Relaxed structures: Hg2SnGeAs4

In Hg2SnGeAs4, one Hg atom in 8 (site 1 of 2) was replaced by Al, Zn or Ga. All runs used one cell of 32 atoms, in which the atoms and the lattice relaxed.

Hg2SnGeAs4 (I-4), relaxed in PBEsol:
{"group": "I-4", "cell": {"a": 6.04, "c": 11.673}, "sites": [["As", "8g", 0.2364, 0.2624, 0.1305], ["Ge", "2c", 0, 0.5, 0.25], ["Hg", "2a", 0, 0, 0], ["Hg", "2d", 0, 0.5, 0.75], ["Sn", "2b", 0, 0, 0.5]]}

Al substituting for Hg (site 1 of 2) in Hg2SnGeAs4 (I-4), 1 in 8, relaxed in PBEsol:
{"group": "I-4", "cell": {"a": 8.511, "c": 23.392}, "sites": [["Al", "2a", 0, 0, 0], ["As", "8g", 0.0114, 0.7519, 0.8135], ["As", "8g", 0.0116, 0.2478, 0.5663], ["As", "8g", 0.013, 0.7445, 0.3178], ["As", "8g", 0.0132, 0.2405, 0.0616], ["Ge", "8g", 0.2445, 0.7511, 0.8755], ["Hg", "2b", 0, 0, 0.5], ["Hg", "2c", 0, 0.5, 0.25], ["Hg", "2d", 0, 0.5, 0.75], ["Hg", "8g", 0.246, 0.2463, 0.8754], ["Sn", "4e", 0, 0, 0.2538], ["Sn", "4f", 0, 0.5, 0.5027]]}

Al substituting for Hg (site 1 of 2) in Hg2SnGeAs4 (I-4), 1 in 8, relaxed in r2SCAN:
{"group": "I-4", "cell": {"a": 8.553, "c": 23.442}, "sites": [["Al", "2a", 0, 0, 0], ["As", "8g", 0.013, 0.7532, 0.8135], ["As", "8g", 0.0133, 0.2497, 0.5662], ["As", "8g", 0.014, 0.2402, 0.0613], ["As", "8g", 0.0157, 0.7458, 0.3179], ["Ge", "8g", 0.2438, 0.7514, 0.8758], ["Hg", "2b", 0, 0, 0.5], ["Hg", "2c", 0, 0.5, 0.25], ["Hg", "2d", 0, 0.5, 0.75], ["Hg", "8g", 0.2467, 0.2469, 0.8749], ["Sn", "4e", 0, 0, 0.2538], ["Sn", "4f", 0, 0.5, 0.5025]]}

Zn substituting for Hg (site 1 of 2) in Hg2SnGeAs4 (I-4), 1 in 8, relaxed in PBEsol:
{"group": "I-4", "cell": {"a": 8.49, "c": 23.277}, "sites": [["As", "8g", 0.0117, 0.751, 0.8146], ["As", "8g", 0.0118, 0.2493, 0.5661], ["As", "8g", 0.0127, 0.7464, 0.3172], ["As", "8g", 0.0154, 0.2389, 0.0608], ["Ge", "8g", 0.2471, 0.7523, 0.8758], ["Hg", "2b", 0, 0, 0.5], ["Hg", "2c", 0, 0.5, 0.25], ["Hg", "2d", 0, 0.5, 0.75], ["Hg", "8g", 0.2426, 0.752, 0.1231], ["Sn", "4e", 0, 0, 0.2523], ["Sn", "4f", 0, 0.5, 0.5008], ["Zn", "2a", 0, 0, 0]]}

Zn substituting for Hg (site 1 of 2) in Hg2SnGeAs4 (I-4), 1 in 8, relaxed in r2SCAN:
{"group": "I-4", "cell": {"a": 8.535, "c": 23.323}, "sites": [["As", "8g", 0.0135, 0.7524, 0.8146], ["As", "8g", 0.0135, 0.2508, 0.566], ["As", "8g", 0.0147, 0.7478, 0.3172], ["As", "8g", 0.0169, 0.2402, 0.0608], ["Ge", "8g", 0.2469, 0.7523, 0.8759], ["Hg", "2b", 0, 0, 0.5], ["Hg", "2c", 0, 0.5, 0.25], ["Hg", "2d", 0, 0.5, 0.75], ["Hg", "8g", 0.2426, 0.7518, 0.1232], ["Sn", "4e", 0, 0, 0.2523], ["Sn", "4f", 0, 0.5, 0.5008], ["Zn", "2a", 0, 0, 0]]}

Ga substituting for Hg (site 1 of 2) in Hg2SnGeAs4 (I-4), 1 in 8, relaxed in PBEsol:
{"group": "I-4", "cell": {"a": 8.513, "c": 23.388}, "sites": [["As", "8g", 0.0117, 0.2404, 0.0619], ["As", "8g", 0.012, 0.7517, 0.8136], ["As", "8g", 0.0123, 0.248, 0.5662], ["As", "8g", 0.0137, 0.7439, 0.3179], ["Ga", "2a", 0, 0, 0], ["Ge", "8g", 0.2444, 0.7519, 0.8757], ["Hg", "2b", 0, 0, 0.5], ["Hg", "2c", 0, 0.5, 0.25], ["Hg", "2d", 0, 0.5, 0.75], ["Hg", "8g", 0.2461, 0.2477, 0.8751], ["Sn", "4e", 0, 0, 0.2538], ["Sn", "4f", 0, 0.5, 0.5024]]}

Ga substituting for Hg (site 1 of 2) in Hg2SnGeAs4 (I-4), 1 in 8, relaxed in r2SCAN:
{"group": "I-4", "cell": {"a": 8.555, "c": 23.438}, "sites": [["As", "8g", 0.013, 0.2402, 0.0617], ["As", "8g", 0.0136, 0.753, 0.8137], ["As", "8g", 0.0141, 0.2499, 0.5661], ["As", "8g", 0.0162, 0.7453, 0.3179], ["Ga", "2a", 0, 0, 0], ["Ge", "8g", 0.2438, 0.752, 0.8759], ["Hg", "2b", 0, 0, 0.5], ["Hg", "2c", 0, 0.5, 0.25], ["Hg", "2d", 0, 0.5, 0.75], ["Hg", "8g", 0.2467, 0.248, 0.8748], ["Sn", "4e", 0, 0, 0.2538], ["Sn", "4f", 0, 0.5, 0.5021]]}
